Relaxed structures: Mg7In

In Mg7In, every In atom was replaced by Li, Sn or Tl. Each began in the structure of Mg7In, and the atoms and the lattice relaxed within its symmetry.

Mg7In (P-6m2), relaxed in PBEsol (VASP):
{"group": "P-6m2", "cell": {"a": 6.338, "c": 5.14}, "sites": [["In", "1b", 0, 0, 0.5], ["Mg", "1e", "2/3", "1/3", 0], ["Mg", "3j", 0.1679, 0.3357, 0], ["Mg", "3k", 0.5006, 0.0013, 0.5]]}

Mg7In (P-6m2), relaxed in vdW-DF2 (VASP):
{"group": "P-6m2", "cell": {"a": 6.451, "c": 5.205}, "sites": [["In", "1b", 0, 0, 0.5], ["Mg", "1e", "2/3", "1/3", 0], ["Mg", "3j", 0.1706, 0.3412, 0], ["Mg", "3k", 0.5007, 0.0013, 0.5]]}

Mg7In (P-6m2), relaxed in LAK (VASP):
{"group": "P-6m2", "cell": {"a": 6.34, "c": 5.163}, "sites": [["In", "1b", 0, 0, 0.5], ["Mg", "1e", "2/3", "1/3", 0], ["Mg", "3j", 0.1689, 0.3378, 0], ["Mg", "3k", 0.5009, 0.0017, 0.5]]}

Mg7In (P-6m2), relaxed in LDA (SIESTA):
{"group": "P-6m2", "cell": {"a": 6.27, "c": 5.077}, "sites": [["In", "1b", 0, 0, 0.5], ["Mg", "1e", "2/3", "1/3", 0], ["Mg", "3j", 0.1681, 0.3362, 0], ["Mg", "3k", 0.5007, 0.0015, 0.5]]}

Mg7Li (P-6m2), relaxed in r2SCAN (VASP):
{"group": "P-6m2", "cell": {"a": 6.343, "c": 5.048}, "sites": [["Li", "1b", 0, 0, 0.5], ["Mg", "1e", "2/3", "1/3", 0], ["Mg", "3j", 0.1646, 0.3293, 0], ["Mg", "3k", 0.0006, 0.5003, 0.5]]}

Mg7Li (P-6m2), relaxed in vdW-DF2 (VASP):
{"group": "P-6m2", "cell": {"a": 6.38, "c": 5.066}, "sites": [["Li", "1b", 0, 0, 0.5], ["Mg", "1e", "2/3", "1/3", 0], ["Mg", "3j", 0.164, 0.3279, 0], ["Mg", "3k", 0.0012, 0.5006, 0.5]]}

Mg7Li (P-6m2), relaxed in LAK (VASP):
{"group": "P-6m2", "cell": {"a": 6.335, "c": 5.04}, "sites": [["Li", "1b", 0, 0, 0.5], ["Mg", "1e", "2/3", "1/3", 0], ["Mg", "3j", 0.1647, 0.3295, 0], ["Mg", "3k", 0.0005, 0.5002, 0.5]]}

Mg7Li (P-6m2), relaxed in LDA (SIESTA):
{"group": "P-6m2", "cell": {"a": 6.246, "c": 5.006}, "sites": [["Li", "1b", 0, 0, 0.5], ["Mg", "1e", "2/3", "1/3", 0], ["Mg", "3j", 0.1645, 0.329, 0], ["Mg", "3k", 0.0005, 0.5002, 0.5]]}

Mg7Sn (P-6m2), relaxed in r2SCAN (VASP):
{"group": "P-6m2", "cell": {"a": 6.3, "c": 5.216}, "sites": [["Mg", "1e", "2/3", "1/3", 0], ["Mg", "3j", 0.168, 0.336, 0], ["Mg", "3k", 0.5007, 0.0013, 0.5], ["Sn", "1b", 0, 0, 0.5]]}

Mg7Sn (P-6m2), relaxed in PBEsol (VASP):
{"group": "P-6m2", "cell": {"a": 6.294, "c": 5.23}, "sites": [["Mg", "1e", "2/3", "1/3", 0], ["Mg", "3j", 0.1679, 0.3358, 0], ["Mg", "3k", 0.5007, 0.0015, 0.5], ["Sn", "1b", 0, 0, 0.5]]}

Mg7Sn (P-6m2), relaxed in vdW-DF2 (VASP):
{"group": "P-6m2", "cell": {"a": 6.377, "c": 5.349}, "sites": [["Mg", "1e", "2/3", "1/3", 0], ["Mg", "3j", 0.1704, 0.3407, 0], ["Mg", "3k", 0.5009, 0.0019, 0.5], ["Sn", "1b", 0, 0, 0.5]]}

Mg7Sn (P-6m2), relaxed in LAK (VASP):
{"group": "P-6m2", "cell": {"a": 6.315, "c": 5.222}, "sites": [["Mg", "1e", "2/3", "1/3", 0], ["Mg", "3j", 0.1687, 0.3375, 0], ["Mg", "3k", 0.5008, 0.0017, 0.5], ["Sn", "1b", 0, 0, 0.5]]}

Mg7Sn (P-6m2), relaxed in LDA (SIESTA):
{"group": "P-6m2", "cell": {"a": 6.241, "c": 5.157}, "sites": [["Mg", "1e", "2/3", "1/3", 0], ["Mg", "3j", 0.1684, 0.3368, 0], ["Mg", "3k", 0.5008, 0.0017, 0.5], ["Sn", "1b", 0, 0, 0.5]]}

Mg7Tl (P-6m2), relaxed in PBEsol (VASP):
{"group": "P-6m2", "cell": {"a": 6.36, "c": 5.153}, "sites": [["Mg", "1e", "2/3", "1/3", 0], ["Mg", "3j", 0.1688, 0.3375, 0], ["Mg", "3k", 0.5007, 0.0013, 0.5], ["Tl", "1b", 0, 0, 0.5]]}

Mg7Tl (P-6m2), relaxed in vdW-DF2 (VASP):
{"group": "P-6m2", "cell": {"a": 6.492, "c": 5.235}, "sites": [["Mg", "1e", "2/3", "1/3", 0], ["Mg", "3j", 0.1722, 0.3445, 0], ["Mg", "3k", 0.5008, 0.0016, 0.5], ["Tl", "1b", 0, 0, 0.5]]}

Mg7Tl (P-6m2), relaxed in LAK (VASP):
{"group": "P-6m2", "cell": {"a": 6.371, "c": 5.187}, "sites": [["Mg", "1e", "2/3", "1/3", 0], ["Mg", "3j", 0.17, 0.34, 0], ["Mg", "3k", 0.5006, 0.0013, 0.5], ["Tl", "1b", 0, 0, 0.5]]}

Mg7Tl (P-6m2), relaxed in LDA (SIESTA):
{"group": "P-6m2", "cell": {"a": 6.287, "c": 5.097}, "sites": [["Mg", "1e", "2/3", "1/3", 0], ["Mg", "3j", 0.169, 0.3381, 0], ["Mg", "3k", 0.5008, 0.0016, 0.5], ["Tl", "1b", 0, 0, 0.5]]}
